Computed properties of BiInO2S (P4mm)

This crystal was modelled from BiGaO2S (P4mm) by replacing Ga by In.

The geometry is from r2SCAN (our DFT code, 500 eV cutoff) under symmetry constraints. Single-point runs followed with the hybrid HSE06 (our DFT code) and RPA@r2SCAN (VASP). Values from PBEsol (our DFT code) follow a separate relaxation.

Computing times, on virtual CPUs of a shared AMD EPYC server
Method | k-points | One run
r2SCAN (our DFT code) | 7×7×5 | 34 s on 1 CPU
PBEsol (our DFT code) | 7×7×5 | 17 s on 1 CPU
r2SCAN+D3(BJ) (our DFT code) | 7×7×5 | 15 s on 1 CPU
DD-RSH-CAM (VASP) | 4×4×3 | not given
HSE06 (our DFT code) | 4×4×3 | 36 s on 1 CPU
RPA@r2SCAN (VASP) | n/a | not given
HSE06+BSE (VASP) | 7×7×5 | not given
One run is the wall time to compute the 5-atom cell from scratch, at fixed geometry with those k-points, plus any analysis of its bands, orbitals and charges, which differs between methods. One run of DD-RSH-CAM (VASP) leaves out the run for its permittivity. Semilocal runs correct the energies, forces and stresses of HSE06 (our DFT code) for a coarse k-mesh, and a single run's time leaves them out. The time of a method with +BSE in its name includes its semilocal bands and screening, but not the run whose gap it borrows. The RPA's time for a cell covers about twenty starts of its program, on the primitive cell and several k-meshes, which count as one run.

Spin-orbit coupling is left out of the properties listed below, though the crystal holds Bi. The formation energy's elemental references include the S8 molecule. The RPA's numerical error is about 5 meV per atom in a crystal with a clear gap and 15 in one without, or at times three times that, so it doesn't resolve smaller differences. The HSE06 k-mesh is coarse, which can put its gap about 0.05 eV off.

The crystal is tetragonal, P4mm (No. 99), with a = 3.927 Å, c = 5.963 Å. Its sites are O 2c (0, 1/2, 0.233); S 1b (1/2, 1/2, 0.786); In 1b (1/2, 1/2, 0.383); Bi 1a (0, 0, 0.014). In has 4 O at 2.16 and 1 S at 2.40 Å; Bi has 4 O at 2.36 Å.

Property | Method and value
Band gap (eV) | r2SCAN gives 2.15, HSE06 gives 2.67, PBEsol gives 1.74
Formation energy (eV/atom) | r2SCAN gives −1.287, PBEsol gives −1.178, RPA@r2SCAN gives −1.318
Volume per atom (Å³) | r2SCAN gives 18.40, PBEsol gives 18.14
Mean static permittivity | r2SCAN gives 53.8, PBEsol gives 38.5
Bulk modulus (GPa) | PBEsol gives 92
Harmonic-mean electron mass (m_e) | r2SCAN gives 0.342, HSE06 gives 0.340

In r2SCAN the gap is indirect; the valence edge is mainly S p and O p. Excitons were added by the Bethe-Salpeter equation (HSE06+BSE, in VASP), on r2SCAN bands moved rigidly to the gap of HSE06. The equation's k-mesh and limited bands can put its refractive index 5% off, or 10% near the absorption edge. HSE06's gap is often 1 to 3 eV too narrow in a wide-gap crystal, and about 1 eV in a thin film, which puts the excitons too low by as much, and an index up to 15% too high. In HSE06+BSE, the mean refractive index at 589 nm is 2.91. The cohesive energies that follow leave out zero-point motion and spin-orbit coupling. Auxiliary-field quantum Monte Carlo (AFQMC, in our DFT code with VASP) gives a cohesive energy of 4.04 ± 0.11 eV/atom at the r2SCAN geometry, while PBEsol gives 4.33, r2SCAN gives 3.93, Hartree-Fock gives 1.81 and the RPA on Hartree-Fock's orbitals gives 3.47.

At 0 K, r2SCAN finds no imaginary vibration at the zone centre.